Relaxed structures: TiFe2Ga

Films of TiFe2Ga with (110) faces were cut to different thicknesses. Each has the bulk's composition, and bare surfaces. The in-plane lattice was held at the bulk's, and all atoms relaxed.

TiFe2Ga (Fm-3m), spin-polarized, relaxed in LDA (our DFT code):
{"group": "Fm-3m", "cell": {"a": 5.691}, "sites": [["Fe", "8c", 0.25, 0.25, 0.25], ["Ga", "4b", 0, 0, 0.5], ["Ti", "4a", 0, 0, 0]]}

The (110) surface of TiFe2Ga (Fm-3m), 4.1 Å film, spin-polarized, relaxed in r2SCAN (our DFT code) (doubtful):
8
Lattice="4.0911 0 0 0 5.7857 0 0 0 15.0335" pbc="T T F"
Ga 2.046 0 6.195
Ti 2.046 2.893 6.214
Fe 0 1.261 6.776
Fe 0 4.525 6.776
Fe 2.046 1.632 8.258
Fe 2.046 4.154 8.258
Ti 0 0 8.82
Ga 0 2.893 8.838

The (110) surface of TiFe2Ga (Fm-3m), 4.1 Å film, spin-polarized, relaxed in PBEsol (VASP) (doubtful):
8
Lattice="4.0648 0 0 0 5.7485 0 0 0 15.0335" pbc="T T F"
Ga 2.032 0 6.229
Ti 2.032 2.874 6.347
Fe 0 1.251 6.769
Fe 0 4.497 6.769
Fe 2.032 1.623 8.264
Fe 2.032 4.125 8.264
Ti 0 0 8.687
Ga 0 2.874 8.804

The (110) surface of TiFe2Ga (Fm-3m), 4.1 Å film, spin-polarized, relaxed in LDA (our DFT code):
8
Lattice="4.0239 0 0 0 5.6907 0 0 0 15.0335" pbc="T T F"
Ga 2.012 0 6.257
Ti 2.012 2.845 6.408
Fe 0 1.241 6.771
Fe 0 4.45 6.771
Fe 2.012 1.604 8.262
Fe 2.012 4.086 8.262
Ti 0 0 8.625
Ga 0 2.845 8.776

The (110) surface of TiFe2Ga (Fm-3m), 6.1 Å film, spin-polarized, relaxed in r2SCAN (our DFT code) (doubtful):
12
Lattice="4.0911 0 0 0 5.7857 0 0 0 17.067" pbc="T T F"
Ga 2.046 0 6.329
Ti 2.046 2.893 6.372
Fe 0 1.386 6.476
Fe 0 4.399 6.476
Ti 0 0 8.533
Fe 2.046 1.493 8.533
Ga 0 2.893 8.533
Fe 2.046 4.293 8.533
Fe 0 1.386 10.591
Fe 0 4.399 10.591
Ga 2.046 0 10.738
Ti 2.046 2.893 10.695

The (110) surface of TiFe2Ga (Fm-3m), 6.1 Å film, spin-polarized, relaxed in PBEsol (VASP) (doubtful):
12
Lattice="4.0648 0 0 0 5.7485 0 0 0 17.067" pbc="T T F"
Ga 2.032 0 6.325
Ti 2.032 2.874 6.516
Fe 0 1.354 6.587
Fe 0 4.395 6.587
Ti 0 0 8.533
Fe 2.032 1.447 8.533
Ga 0 2.874 8.533
Fe 2.032 4.301 8.533
Fe 0 1.354 10.48
Fe 0 4.395 10.48
Ti 2.032 2.874 10.551
Ga 2.032 0 10.742

The (110) surface of TiFe2Ga (Fm-3m), 6.1 Å film, spin-polarized, relaxed in LDA (our DFT code):
12
Lattice="4.0239 0 0 0 5.6907 0 0 0 17.067" pbc="T T F"
Ga 2.012 0 6.346
Fe 0 1.331 6.634
Ti 2.012 2.845 6.557
Fe 0 4.36 6.634
Ti 0 0 8.533
Fe 2.012 1.431 8.533
Ga 0 2.845 8.533
Fe 2.012 4.26 8.533
Fe 0 1.331 10.433
Fe 0 4.36 10.433
Ti 2.012 2.845 10.51
Ga 2.012 0 10.721

The (110) surface of TiFe2Ga (Fm-3m), 8.1 Å film, spin-polarized, relaxed in r2SCAN (our DFT code) (doubtful):
16
Lattice="4.0911 0 0 0 5.7857 0 0 0 19.1005" pbc="T T F"
Ga 2.046 0 6.084
Ti 2.046 2.893 6.238
Fe 0 1.332 6.498
Fe 0 4.453 6.498
Fe 2.046 1.471 8.305
Fe 2.046 4.314 8.305
Ti 0 0 8.598
Ga 0 2.893 8.568
Ga 2.046 0 10.532
Ti 2.046 2.893 10.503
Fe 0 1.422 10.795
Fe 0 4.364 10.795
Fe 2.046 1.56 12.602
Fe 2.046 4.225 12.602
Ti 0 0 12.863
Ga 0 2.893 13.017

The (110) surface of TiFe2Ga (Fm-3m), 8.1 Å film, spin-polarized, relaxed in PBEsol (VASP) (doubtful):
16
Lattice="4.0648 0 0 0 5.7485 0 0 0 19.1005" pbc="T T F"
Ga 2.032 0 6.286
Ti 2.032 2.874 6.483
Fe 0 1.331 6.612
Fe 0 4.417 6.612
Fe 2.032 1.442 8.453
Fe 2.032 4.306 8.453
Ti 0 0 8.618
Ga 0 2.874 8.561
Ga 2.032 0 10.54
Ti 2.032 2.874 10.482
Fe 0 1.432 10.647
Fe 0 4.316 10.647
Fe 2.032 1.543 12.489
Fe 2.032 4.206 12.489
Ti 0 0 12.618
Ga 0 2.874 12.814

The (110) surface of TiFe2Ga (Fm-3m), 8.1 Å film, spin-polarized, relaxed in LDA (our DFT code):
16
Lattice="4.0239 0 0 0 5.6907 0 0 0 19.1005" pbc="T T F"
Ga 2.012 0 6.327
Ti 2.012 2.845 6.522
Fe 0 1.312 6.668
Fe 0 4.379 6.668
Fe 2.012 1.427 8.465
Fe 2.012 4.264 8.465
Ti 0 0 8.628
Ga 0 2.845 8.573
Ga 2.012 0 10.528
Ti 2.012 2.845 10.472
Fe 0 1.419 10.635
Fe 0 4.272 10.635
Fe 2.012 1.533 12.433
Fe 2.012 4.157 12.433
Ti 0 0 12.578
Ga 0 2.845 12.773
